Relaxed structures: Cd2Cl3Br

In Cd2Cl3Br, one Br atom in 4 was replaced by O, S or Se. All runs used one cell of 24 atoms, in which the atoms and the lattice relaxed.

O substituting for Br in Cd2Cl3Br (P3m1), 1 in 4, spin-polarized, relaxed in PBE+D3(BJ):
{"group": "P3m1", "cell": {"a": 7.721, "c": 11.934}, "sites": [["Br", "3d", 0.5011, 0.0022, 0.8676], ["Cd", "1c", "2/3", "1/3", 0.0087], ["Cd", "1c", "2/3", "1/3", 0.497], ["Cd", "3d", 0.1628, 0.3257, 0.0018], ["Cd", "3d", 0.1666, 0.3333, 0.4929], ["Cl", "1a", 0, 0, 0.373], ["Cl", "1b", "1/3", "2/3", 0.1198], ["Cl", "1b", "1/3", "2/3", 0.6138], ["Cl", "3d", 0.3305, 0.1652, 0.6159], ["Cl", "3d", 0.3361, 0.168, 0.1291], ["Cl", "3d", 0.501, 0.0019, 0.3743], ["O", "1a", 0, 0, 0.9429]]}

S substituting for Br in Cd2Cl3Br (P3m1), 1 in 4, spin-polarized, relaxed in PBE+D3(BJ):
{"group": "P3m1", "cell": {"a": 7.718, "c": 11.972}, "sites": [["Br", "3d", 0.5021, 0.0042, 0.8703], ["Cd", "1c", "2/3", "1/3", 0.0134], ["Cd", "1c", "2/3", "1/3", 0.4965], ["Cd", "3d", 0.1612, 0.3225, 0.005], ["Cd", "3d", 0.1666, 0.3332, 0.4964], ["Cl", "1a", 0, 0, 0.3764], ["Cl", "1b", "1/3", "2/3", 0.1188], ["Cl", "1b", "1/3", "2/3", 0.6171], ["Cl", "3d", 0.0004, 0.5002, 0.3765], ["Cl", "3d", 0.3328, 0.1664, 0.6172], ["Cl", "3d", 0.3362, 0.1681, 0.1329], ["S", "1a", 0, 0, 0.8831]]}

Se substituting for Br in Cd2Cl3Br (P3m1), 1 in 4, spin-polarized, relaxed in PBE+D3(BJ):
{"group": "P3m1", "cell": {"a": 7.718, "c": 12.061}, "sites": [["Br", "3d", 0.5015, 0.0029, 0.8725], ["Cd", "1c", "2/3", "1/3", 0.0133], ["Cd", "1c", "2/3", "1/3", 0.494], ["Cd", "3d", 0.1616, 0.3232, 0.0088], ["Cd", "3d", 0.1667, 0.3334, 0.4958], ["Cl", "1a", 0, 0, 0.3767], ["Cl", "1b", "1/3", "2/3", 0.1214], ["Cl", "1b", "1/3", "2/3", 0.616], ["Cl", "3d", 0.0013, 0.5007, 0.3763], ["Cl", "3d", 0.3342, 0.1671, 0.615], ["Cl", "3d", 0.3376, 0.1688, 0.1341], ["Se", "1a", 0, 0, 0.8711]]}
